Relaxed structures: Cd3ZnS4

In Cd3ZnS4, one S atom in 24 (site 5 of 8) was replaced by Cl, As or Te. All runs used one cell of 48 atoms, in which the atoms and the lattice relaxed.

Cd3ZnS4 (P3m1), relaxed in r2SCAN:
{"group": "P3m1", "cell": {"a": 4.061, "c": 26.782}, "sites": [["Cd", "1a", 0, 0, 0.1349], ["Cd", "1a", 0, 0, 0.6177], ["Cd", "1a", 0, 0, 0.8763], ["Cd", "1c", "2/3", "1/3", 0.0055], ["Cd", "1c", "2/3", "1/3", 0.4883], ["Cd", "1c", "2/3", "1/3", 0.747], ["S", "1a", 0, 0, 0.0402], ["S", "1a", 0, 0, 0.2809], ["S", "1a", 0, 0, 0.5231], ["S", "1a", 0, 0, 0.7817], ["S", "1c", "2/3", "1/3", 0.1692], ["S", "1c", "2/3", "1/3", 0.3933], ["S", "1c", "2/3", "1/3", 0.6524], ["S", "1c", "2/3", "1/3", 0.9109], ["Zn", "1a", 0, 0, 0.3682], ["Zn", "1c", "2/3", "1/3", 0.2563]]}

Cd3ZnS4 (P3m1), relaxed in PBEsol:
{"group": "P3m1", "cell": {"a": 4.026, "c": 26.548}, "sites": [["Cd", "1a", 0, 0, 0.1238], ["Cd", "1a", 0, 0, 0.3821], ["Cd", "1a", 0, 0, 0.8654], ["Cd", "1b", "1/3", "2/3", 0.253], ["Cd", "1b", "1/3", "2/3", 0.5115], ["Cd", "1b", "1/3", "2/3", 0.9946], ["S", "1a", 0, 0, 0.2184], ["S", "1a", 0, 0, 0.4767], ["S", "1a", 0, 0, 0.7191], ["S", "1a", 0, 0, 0.96], ["S", "1b", "1/3", "2/3", 0.0892], ["S", "1b", "1/3", "2/3", 0.3475], ["S", "1b", "1/3", "2/3", 0.6064], ["S", "1b", "1/3", "2/3", 0.8311], ["Zn", "1a", 0, 0, 0.6314], ["Zn", "1b", "1/3", "2/3", 0.7437]]}

Cd3ZnS4 (P3m1), relaxed in r2SCAN+D4:
{"group": "P3m1", "cell": {"a": 4.043, "c": 26.703}, "sites": [["Cd", "1a", 0, 0, 0.1349], ["Cd", "1a", 0, 0, 0.6176], ["Cd", "1a", 0, 0, 0.8762], ["Cd", "1b", "1/3", "2/3", 0.0055], ["Cd", "1b", "1/3", "2/3", 0.4881], ["Cd", "1b", "1/3", "2/3", 0.7469], ["S", "1a", 0, 0, 0.0403], ["S", "1a", 0, 0, 0.2809], ["S", "1a", 0, 0, 0.5231], ["S", "1a", 0, 0, 0.7817], ["S", "1b", "1/3", "2/3", 0.1693], ["S", "1b", "1/3", "2/3", 0.3933], ["S", "1b", "1/3", "2/3", 0.6524], ["S", "1b", "1/3", "2/3", 0.911], ["Zn", "1a", 0, 0, 0.3682], ["Zn", "1b", "1/3", "2/3", 0.2564]]}

Cd3ZnS4 (P3m1), relaxed in HSE06:
{"group": "P3m1", "cell": {"a": 4.077, "c": 26.78}, "sites": [["Cd", "1a", 0, 0, 0.1344], ["Cd", "1a", 0, 0, 0.6184], ["Cd", "1a", 0, 0, 0.8764], ["Cd", "1b", "1/3", "2/3", 0.0054], ["Cd", "1b", "1/3", "2/3", 0.4892], ["Cd", "1b", "1/3", "2/3", 0.7474], ["S", "1a", 0, 0, 0.0395], ["S", "1a", 0, 0, 0.2808], ["S", "1a", 0, 0, 0.5235], ["S", "1a", 0, 0, 0.7815], ["S", "1b", "1/3", "2/3", 0.1682], ["S", "1b", "1/3", "2/3", 0.394], ["S", "1b", "1/3", "2/3", 0.6525], ["S", "1b", "1/3", "2/3", 0.9105], ["Zn", "1a", 0, 0, 0.3686], ["Zn", "1b", "1/3", "2/3", 0.2559]]}

Cl substituting for S (site 5 of 8) in Cd3ZnS4 (P3m1), 1 in 24, relaxed in r2SCAN:
{"group": "P31m", "cell": {"a": 7.083, "c": 26.82}, "sites": [["Cd", "1a", 0, 0, 0.125], ["Cd", "1a", 0, 0, 0.3809], ["Cd", "1a", 0, 0, 0.8654], ["Cd", "2b", "1/3", "2/3", 0.1243], ["Cd", "2b", "1/3", "2/3", 0.3811], ["Cd", "2b", "1/3", "2/3", 0.8684], ["Cd", "3c", 0, 0.6661, 0.2528], ["Cd", "3c", 0, 0.6668, 0.5094], ["Cd", "3c", 0, 0.6689, 0.9961], ["Cl", "1a", 0, 0, 0.7179], ["S", "1a", 0, 0, 0.2195], ["S", "1a", 0, 0, 0.4764], ["S", "1a", 0, 0, 0.9595], ["S", "2b", "1/3", "2/3", 0.219], ["S", "2b", "1/3", "2/3", 0.4767], ["S", "2b", "1/3", "2/3", 0.7168], ["S", "2b", "1/3", "2/3", 0.9618], ["S", "3c", 0, 0.6645, 0.8313], ["S", "3c", 0, 0.6664, 0.3479], ["S", "3c", 0, 0.6674, 0.0903], ["S", "3c", 0, 0.6679, 0.606], ["Zn", "1a", 0, 0, 0.6244], ["Zn", "2b", "1/3", "2/3", 0.6275], ["Zn", "3c", 0, 0.6231, 0.7468]]}

Cl substituting for S (site 5 of 8) in Cd3ZnS4 (P3m1), 1 in 24, relaxed in PBEsol:
{"group": "P31m", "cell": {"a": 7.022, "c": 26.572}, "sites": [["Cd", "1a", 0, 0, 0.1249], ["Cd", "1a", 0, 0, 0.3808], ["Cd", "1a", 0, 0, 0.8659], ["Cd", "2b", "1/3", "2/3", 0.1243], ["Cd", "2b", "1/3", "2/3", 0.3811], ["Cd", "2b", "1/3", "2/3", 0.8683], ["Cd", "3c", 0, 0.6662, 0.2528], ["Cd", "3c", 0, 0.6668, 0.5093], ["Cd", "3c", 0, 0.6684, 0.9961], ["Cl", "1a", 0, 0, 0.7183], ["S", "1a", 0, 0, 0.2194], ["S", "1a", 0, 0, 0.4763], ["S", "1a", 0, 0, 0.96], ["S", "2b", "1/3", "2/3", 0.219], ["S", "2b", "1/3", "2/3", 0.4765], ["S", "2b", "1/3", "2/3", 0.7168], ["S", "2b", "1/3", "2/3", 0.9619], ["S", "3c", 0, 0.6651, 0.8318], ["S", "3c", 0, 0.6664, 0.3478], ["S", "3c", 0, 0.6673, 0.0903], ["S", "3c", 0, 0.6677, 0.6058], ["Zn", "1a", 0, 0, 0.6241], ["Zn", "2b", "1/3", "2/3", 0.6275], ["Zn", "3c", 0, 0.6275, 0.7466]]}

Cl substituting for S (site 5 of 8) in Cd3ZnS4 (P3m1), 1 in 24, relaxed in r2SCAN+D4:
{"group": "P31m", "cell": {"a": 7.053, "c": 26.732}, "sites": [["Cd", "1a", 0, 0, 0.1251], ["Cd", "1a", 0, 0, 0.381], ["Cd", "1a", 0, 0, 0.8654], ["Cd", "2b", "1/3", "2/3", 0.1244], ["Cd", "2b", "1/3", "2/3", 0.3813], ["Cd", "2b", "1/3", "2/3", 0.8682], ["Cd", "3c", 0, 0.6661, 0.253], ["Cd", "3c", 0, 0.6668, 0.5097], ["Cd", "3c", 0, 0.6688, 0.9961], ["Cl", "1a", 0, 0, 0.7182], ["S", "1a", 0, 0, 0.2195], ["S", "1a", 0, 0, 0.4765], ["S", "1a", 0, 0, 0.9594], ["S", "2b", "1/3", "2/3", 0.2189], ["S", "2b", "1/3", "2/3", 0.4768], ["S", "2b", "1/3", "2/3", 0.7167], ["S", "2b", "1/3", "2/3", 0.9616], ["S", "3c", 0, 0.6649, 0.8311], ["S", "3c", 0, 0.6664, 0.3479], ["S", "3c", 0, 0.6674, 0.0902], ["S", "3c", 0, 0.668, 0.6062], ["Zn", "1a", 0, 0, 0.6243], ["Zn", "2b", "1/3", "2/3", 0.6276], ["Zn", "3c", 0, 0.6256, 0.7465]]}

Cl substituting for S (site 5 of 8) in Cd3ZnS4 (P3m1), 1 in 24, relaxed in HSE06:
{"group": "P31m", "cell": {"a": 7.113, "c": 26.844}, "sites": [["Cd", "1a", 0, 0, 0.1249], ["Cd", "1a", 0, 0, 0.3801], ["Cd", "1a", 0, 0, 0.866], ["Cd", "2b", "1/3", "2/3", 0.1243], ["Cd", "2b", "1/3", "2/3", 0.3803], ["Cd", "2b", "1/3", "2/3", 0.8694], ["Cd", "3c", 0, 0.6662, 0.2524], ["Cd", "3c", 0, 0.6667, 0.5082], ["Cd", "3c", 0, 0.669, 0.9965], ["Cl", "1a", 0, 0, 0.7175], ["S", "1a", 0, 0, 0.2196], ["S", "1a", 0, 0, 0.4758], ["S", "1a", 0, 0, 0.9604], ["S", "2b", "1/3", "2/3", 0.2192], ["S", "2b", "1/3", "2/3", 0.4759], ["S", "2b", "1/3", "2/3", 0.7168], ["S", "2b", "1/3", "2/3", 0.9629], ["S", "3c", 0, 0.664, 0.8326], ["S", "3c", 0, 0.6665, 0.3476], ["S", "3c", 0, 0.6674, 0.091], ["S", "3c", 0, 0.6678, 0.6049], ["Zn", "1a", 0, 0, 0.6239], ["Zn", "2b", "1/3", "2/3", 0.6267], ["Zn", "3c", 0, 0.6208, 0.7478]]}

As substituting for S (site 5 of 8) in Cd3ZnS4 (P3m1), 1 in 24, spin-polarized, relaxed in r2SCAN:
{"group": "P31m", "cell": {"a": 7.068, "c": 26.71}, "sites": [["As", "1a", 0, 0, 0.7223], ["Cd", "1a", 0, 0, 0.1235], ["Cd", "1a", 0, 0, 0.3817], ["Cd", "1a", 0, 0, 0.865], ["Cd", "2b", "1/3", "2/3", 0.1234], ["Cd", "2b", "1/3", "2/3", 0.3813], ["Cd", "2b", "1/3", "2/3", 0.8657], ["Cd", "3c", 0, 0.6659, 0.5106], ["Cd", "3c", 0, 0.6667, 0.2525], ["Cd", "3c", 0, 0.6671, 0.9945], ["S", "1a", 0, 0, 0.2187], ["S", "1a", 0, 0, 0.4769], ["S", "1a", 0, 0, 0.9604], ["S", "2b", "1/3", "2/3", 0.2187], ["S", "2b", "1/3", "2/3", 0.4765], ["S", "2b", "1/3", "2/3", 0.7198], ["S", "2b", "1/3", "2/3", 0.9609], ["S", "3c", 0, 0.6652, 0.8319], ["S", "3c", 0, 0.6668, 0.0897], ["S", "3c", 0, 0.6669, 0.3477], ["S", "3c", 0, 0.6669, 0.6062], ["Zn", "1a", 0, 0, 0.6253], ["Zn", "2b", "1/3", "2/3", 0.6334], ["Zn", "3c", 0, 0.6607, 0.7433]]}

As substituting for S (site 5 of 8) in Cd3ZnS4 (P3m1), 1 in 24, spin-polarized, relaxed in PBEsol:
{"group": "P31m", "cell": {"a": 6.994, "c": 26.555}, "sites": [["As", "1a", 0, 0, 0.7204], ["Cd", "1a", 0, 0, 0.1241], ["Cd", "1a", 0, 0, 0.3819], ["Cd", "1a", 0, 0, 0.8644], ["Cd", "2b", "1/3", "2/3", 0.1237], ["Cd", "2b", "1/3", "2/3", 0.3813], ["Cd", "2b", "1/3", "2/3", 0.8669], ["Cd", "3c", 0, 0.6655, 0.5105], ["Cd", "3c", 0, 0.6665, 0.2527], ["Cd", "3c", 0, 0.6685, 0.995], ["S", "1a", 0, 0, 0.2186], ["S", "1a", 0, 0, 0.4766], ["S", "1a", 0, 0, 0.9597], ["S", "2b", "1/3", "2/3", 0.2184], ["S", "2b", "1/3", "2/3", 0.4759], ["S", "2b", "1/3", "2/3", 0.7194], ["S", "2b", "1/3", "2/3", 0.9615], ["S", "3c", 0, 0.6635, 0.8322], ["S", "3c", 0, 0.6642, 0.6055], ["S", "3c", 0, 0.6671, 0.0897], ["S", "3c", 0, 0.6671, 0.3473], ["Zn", "1a", 0, 0, 0.6285], ["Zn", "2b", "1/3", "2/3", 0.6317], ["Zn", "3c", 0, 0.6608, 0.7438]]}

As substituting for S (site 5 of 8) in Cd3ZnS4 (P3m1), 1 in 24, spin-polarized, relaxed in r2SCAN+D4:
{"group": "P31m", "cell": {"a": 7.039, "c": 26.623}, "sites": [["As", "1a", 0, 0, 0.7222], ["Cd", "1a", 0, 0, 0.1235], ["Cd", "1a", 0, 0, 0.3819], ["Cd", "1a", 0, 0, 0.865], ["Cd", "2b", "1/3", "2/3", 0.1235], ["Cd", "2b", "1/3", "2/3", 0.3814], ["Cd", "2b", "1/3", "2/3", 0.8657], ["Cd", "3c", 0, 0.6657, 0.5109], ["Cd", "3c", 0, 0.6667, 0.2525], ["Cd", "3c", 0, 0.6672, 0.9945], ["S", "1a", 0, 0, 0.2186], ["S", "1a", 0, 0, 0.477], ["S", "1a", 0, 0, 0.9602], ["S", "2b", "1/3", "2/3", 0.2186], ["S", "2b", "1/3", "2/3", 0.4765], ["S", "2b", "1/3", "2/3", 0.7198], ["S", "2b", "1/3", "2/3", 0.9608], ["S", "3c", 0, 0.6652, 0.8317], ["S", "3c", 0, 0.6664, 0.6063], ["S", "3c", 0, 0.6668, 0.0896], ["S", "3c", 0, 0.667, 0.3477], ["Zn", "1a", 0, 0, 0.6255], ["Zn", "2b", "1/3", "2/3", 0.6333], ["Zn", "3c", 0, 0.6605, 0.7431]]}

As substituting for S (site 5 of 8) in Cd3ZnS4 (P3m1), 1 in 24, spin-polarized, relaxed in HSE06:
{"group": "P31m", "cell": {"a": 7.097, "c": 26.721}, "sites": [["As", "1a", 0, 0, 0.7231], ["Cd", "1a", 0, 0, 0.1235], ["Cd", "1a", 0, 0, 0.381], ["Cd", "1a", 0, 0, 0.8653], ["Cd", "2b", "1/3", "2/3", 0.1234], ["Cd", "2b", "1/3", "2/3", 0.3806], ["Cd", "2b", "1/3", "2/3", 0.8664], ["Cd", "3c", 0, 0.6656, 0.5096], ["Cd", "3c", 0, 0.6666, 0.2521], ["Cd", "3c", 0, 0.6674, 0.9947], ["S", "1a", 0, 0, 0.219], ["S", "1a", 0, 0, 0.4766], ["S", "1a", 0, 0, 0.961], ["S", "2b", "1/3", "2/3", 0.2189], ["S", "2b", "1/3", "2/3", 0.4761], ["S", "2b", "1/3", "2/3", 0.7197], ["S", "2b", "1/3", "2/3", 0.9618], ["S", "3c", 0, 0.6648, 0.833], ["S", "3c", 0, 0.6669, 0.0902], ["S", "3c", 0, 0.667, 0.3476], ["S", "3c", 0, 0.6672, 0.6054], ["Zn", "1a", 0, 0, 0.6234], ["Zn", "2b", "1/3", "2/3", 0.633], ["Zn", "3c", 0, 0.6591, 0.7439]]}

Te substituting for S (site 5 of 8) in Cd3ZnS4 (P3m1), 1 in 24, relaxed in r2SCAN:
{"group": "P31m", "cell": {"a": 7.073, "c": 26.878}, "sites": [["Cd", "1a", 0, 0, 0.1248], ["Cd", "1a", 0, 0, 0.3816], ["Cd", "1a", 0, 0, 0.8634], ["Cd", "2b", "1/3", "2/3", 0.1238], ["Cd", "2b", "1/3", "2/3", 0.3799], ["Cd", "2b", "1/3", "2/3", 0.8699], ["Cd", "3c", 0, 0.6637, 0.5088], ["Cd", "3c", 0, 0.6663, 0.2523], ["Cd", "3c", 0, 0.6712, 0.9959], ["S", "1a", 0, 0, 0.2189], ["S", "1a", 0, 0, 0.4761], ["S", "1a", 0, 0, 0.9591], ["S", "2b", "1/3", "2/3", 0.2183], ["S", "2b", "1/3", "2/3", 0.4742], ["S", "2b", "1/3", "2/3", 0.7186], ["S", "2b", "1/3", "2/3", 0.9637], ["S", "3c", 0, 0.6592, 0.8341], ["S", "3c", 0, 0.6621, 0.6036], ["S", "3c", 0, 0.6678, 0.0903], ["S", "3c", 0, 0.6678, 0.3467], ["Te", "1a", 0, 0, 0.7201], ["Zn", "1a", 0, 0, 0.6239], ["Zn", "2b", "1/3", "2/3", 0.6302], ["Zn", "3c", 0, 0.6378, 0.7472]]}

Te substituting for S (site 5 of 8) in Cd3ZnS4 (P3m1), 1 in 24, relaxed in PBEsol:
{"group": "P31m", "cell": {"a": 7.013, "c": 26.639}, "sites": [["Cd", "1a", 0, 0, 0.1248], ["Cd", "1a", 0, 0, 0.3815], ["Cd", "1a", 0, 0, 0.8636], ["Cd", "2b", "1/3", "2/3", 0.1238], ["Cd", "2b", "1/3", "2/3", 0.3798], ["Cd", "2b", "1/3", "2/3", 0.8701], ["Cd", "3c", 0, 0.6637, 0.5086], ["Cd", "3c", 0, 0.6663, 0.2523], ["Cd", "3c", 0, 0.6713, 0.9961], ["S", "1a", 0, 0, 0.2189], ["S", "1a", 0, 0, 0.476], ["S", "1a", 0, 0, 0.9593], ["S", "2b", "1/3", "2/3", 0.2184], ["S", "2b", "1/3", "2/3", 0.4741], ["S", "2b", "1/3", "2/3", 0.7185], ["S", "2b", "1/3", "2/3", 0.9639], ["S", "3c", 0, 0.6594, 0.8344], ["S", "3c", 0, 0.6624, 0.6034], ["S", "3c", 0, 0.6678, 0.3467], ["S", "3c", 0, 0.6678, 0.0904], ["Te", "1a", 0, 0, 0.7203], ["Zn", "1a", 0, 0, 0.6235], ["Zn", "2b", "1/3", "2/3", 0.6298], ["Zn", "3c", 0, 0.6374, 0.7472]]}

Te substituting for S (site 5 of 8) in Cd3ZnS4 (P3m1), 1 in 24, relaxed in r2SCAN+D4:
{"group": "P31m", "cell": {"a": 7.043, "c": 26.792}, "sites": [["Cd", "1a", 0, 0, 0.1249], ["Cd", "1a", 0, 0, 0.3818], ["Cd", "1a", 0, 0, 0.8632], ["Cd", "2b", "1/3", "2/3", 0.1238], ["Cd", "2b", "1/3", "2/3", 0.38], ["Cd", "2b", "1/3", "2/3", 0.87], ["Cd", "3c", 0, 0.6635, 0.509], ["Cd", "3c", 0, 0.6662, 0.2524], ["Cd", "3c", 0, 0.6716, 0.9959], ["S", "1a", 0, 0, 0.2189], ["S", "1a", 0, 0, 0.4762], ["S", "1a", 0, 0, 0.9588], ["S", "2b", "1/3", "2/3", 0.2183], ["S", "2b", "1/3", "2/3", 0.4742], ["S", "2b", "1/3", "2/3", 0.7185], ["S", "2b", "1/3", "2/3", 0.9637], ["S", "3c", 0, 0.659, 0.834], ["S", "3c", 0, 0.6621, 0.6036], ["S", "3c", 0, 0.6679, 0.3467], ["S", "3c", 0, 0.6679, 0.0903], ["Te", "1a", 0, 0, 0.7201], ["Zn", "1a", 0, 0, 0.6238], ["Zn", "2b", "1/3", "2/3", 0.6302], ["Zn", "3c", 0, 0.6375, 0.7471]]}

Te substituting for S (site 5 of 8) in Cd3ZnS4 (P3m1), 1 in 24, relaxed in HSE06:
{"group": "P31m", "cell": {"a": 7.1, "c": 26.882}, "sites": [["Cd", "1a", 0, 0, 0.1246], ["Cd", "1a", 0, 0, 0.3808], ["Cd", "1a", 0, 0, 0.8643], ["Cd", "2b", "1/3", "2/3", 0.1238], ["Cd", "2b", "1/3", "2/3", 0.3794], ["Cd", "2b", "1/3", "2/3", 0.8701], ["Cd", "3c", 0, 0.6639, 0.508], ["Cd", "3c", 0, 0.6665, 0.252], ["Cd", "3c", 0, 0.6704, 0.9961], ["S", "1a", 0, 0, 0.2189], ["S", "1a", 0, 0, 0.4756], ["S", "1a", 0, 0, 0.9602], ["S", "2b", "1/3", "2/3", 0.2185], ["S", "2b", "1/3", "2/3", 0.474], ["S", "2b", "1/3", "2/3", 0.7187], ["S", "2b", "1/3", "2/3", 0.9642], ["S", "3c", 0, 0.66, 0.8351], ["S", "3c", 0, 0.6624, 0.6029], ["S", "3c", 0, 0.6676, 0.0908], ["S", "3c", 0, 0.6676, 0.3466], ["Te", "1a", 0, 0, 0.7202], ["Zn", "1a", 0, 0, 0.6235], ["Zn", "2b", "1/3", "2/3", 0.6298], ["Zn", "3c", 0, 0.6383, 0.7475]]}
